Relaxed structures: PdAg2GaF6

One point defect at a time was put into PdAg2GaF6: Pd-on-Ag antisite; He interstitial. The perfect cell has 30 atoms. Its lattice was held, and the atoms relaxed.

A neutral Pd-on-Ag antisite in PdAg2GaF6 (P-1), 30-atom cell, relaxed in r2SCAN:
30
Lattice="3.6936 3.0286 -4.8542 5.1617 -5.388 0.0277 -6.5861 -2.1603 -4.7852" pbc="T T T"
F 0.534 -3.389 -8.903
F -1.11 -1.535 -7.969
Ag -1.276 0.861 -7.271
Ag 2.135 -2.335 -7.14
F 2.153 -0.016 -6.351
F -3.097 -0.249 -6.308
F 0.62 -3.49 -5.859
F 5.639 -3.459 -5.694
F -0.326 -0.588 -5.476
F -0.475 -5.855 -5.391
F 4.773 -0.619 -5.444
Ga 1.143 -4.968 -4.796
Ga -4.005 -4.827 -4.763
Pd 3.723 -2.265 -4.77
Pd -1.415 -2.19 -4.789
Ga 1.14 0.425 -4.805
F 2.709 -4.009 -4.235
F 2.732 1.292 -4.192
F -2.502 -3.812 -4.119
F 1.581 -1.197 -3.806
F -3.498 -1.081 -3.818
F 0.243 -4.37 -3.292
F 5.435 -4.414 -3.243
Pd 0.002 -2.036 -2.592
Ag 5.482 -2.159 -2.526
Ag 3.424 -5.325 -2.296
Ag 3.432 -0.309 -2.342
F 3.402 -2.936 -1.616
F 1.765 -1.091 -0.723
Pd -0.011 -0.02 -0.019

A neutral Pd-on-Ag antisite in PdAg2GaF6 (P-1), 30-atom cell, relaxed in PBEsol:
30
Lattice="3.6673 3.0267 -4.8875 5.2525 -5.4371 0.0922 -6.5558 -1.9824 -4.7206" pbc="T T T"
Ga -0.263 -1.666 -9.553
F 0.589 -3.249 -8.787
F -1.089 -1.35 -7.926
Ag -1.298 0.987 -7.272
Ag -1.061 -4.085 -7.151
Ag 2.273 -2.305 -7.079
F -3.072 -0.138 -6.266
F 2.17 0.01 -6.347
F 0.751 -3.399 -5.781
F 5.738 -3.462 -5.689
F -0.352 -0.525 -5.479
F 4.772 -0.656 -5.449
F -0.384 -5.768 -5.302
Pd -1.404 -2.114 -4.784
Ga 1.124 0.492 -4.809
Ga 1.248 -4.888 -4.701
Pd 3.793 -2.25 -4.696
F 2.753 1.318 -4.201
F 2.818 -3.939 -4.097
F -2.413 -3.686 -4.023
F -3.485 -0.939 -3.756
F 1.505 -1.124 -3.743
F 5.515 -4.323 -3.203
F 0.319 -4.237 -3.219
Pd -0.02 -1.985 -2.558
Ag 3.434 -0.359 -2.374
Ag 3.593 -5.339 -2.216
F 3.465 -3.03 -1.565
F 1.816 -1.13 -0.733
Pd -0.002 -0.031 -0.024

A neutral He interstitial in PdAg2GaF6 (P-1), 30-atom cell, relaxed in r2SCAN:
31
Lattice="3.6936 3.0286 -4.8542 5.1617 -5.388 0.0277 -6.5861 -2.1603 -4.7852" pbc="T T T"
Ga -0.346 -1.737 -9.572
F 0.456 -3.384 -8.949
F -1.055 -1.451 -7.892
Ag -1.313 0.932 -7.221
Ag -3.069 -2.42 -7.059
Ag 2.012 -2.27 -7.108
F -3.182 -0.162 -6.384
F 2.044 0.09 -6.419
F 0.536 -3.431 -5.808
F 5.586 -3.416 -5.556
F -0.524 -5.816 -5.443
F -0.319 -0.558 -5.431
F 4.635 -0.492 -5.257
Ga 1.098 -4.97 -4.834
Pd 3.72 -2.337 -4.803
Pd 8.792 -2.31 -4.824
Pd -1.384 -2.213 -4.774
Ga 1.182 0.416 -4.808
F 2.694 -4.091 -4.249
F 2.689 1.385 -4.157
F -2.495 -3.847 -4.135
F 1.95 -1.158 -4.018
F -3.541 -1.102 -3.873
F 0.111 -4.39 -3.366
F 0.329 0.761 -3.187
Ag 5.444 -2.262 -2.569
Ag 0.487 -2.249 -2.525
Ag -1.537 -0.433 -2.504
He 1.869 -4.614 -2.062
F 3.258 -2.811 -1.63
F 1.699 -1.003 -0.644

A neutral He interstitial in PdAg2GaF6 (P-1), 30-atom cell, relaxed in PBEsol:
31
Lattice="3.6673 3.0267 -4.8875 5.2525 -5.4371 0.0922 -6.5558 -1.9824 -4.7206" pbc="T T T"
Ga -0.265 -1.648 -9.522
F 0.492 -3.276 -8.785
F -1.033 -1.264 -7.877
Ag -1.276 1.06 -7.257
Ag 2.181 -2.295 -7.106
Ag -3 -2.251 -6.994
F -3.143 0.012 -6.372
F 2.013 0.01 -6.39
F 0.634 -3.308 -5.754
F 5.684 -3.43 -5.536
F -0.403 -5.745 -5.353
F -0.401 -0.477 -5.379
F 4.624 -0.514 -5.283
Ga 1.203 -4.85 -4.764
Ga 1.172 0.452 -4.799
Pd 3.756 -2.275 -4.734
Pd -1.378 -2.112 -4.7
F 2.744 1.378 -4.191
F 2.81 -3.977 -4.142
F -2.381 -3.742 -4.037
F 1.899 -1.13 -3.931
F -3.487 -0.933 -3.856
F 0.188 -4.223 -3.329
F 0.341 0.898 -3.195
Ag 5.427 -2.221 -2.481
Ag 0.332 -2.08 -2.415
Ag -1.541 -0.184 -2.406
He 1.808 -4.672 -2.018
F 3.406 -3.067 -1.551
F 1.853 -1.085 -0.721
Pd 5.236 -5.424 0.081
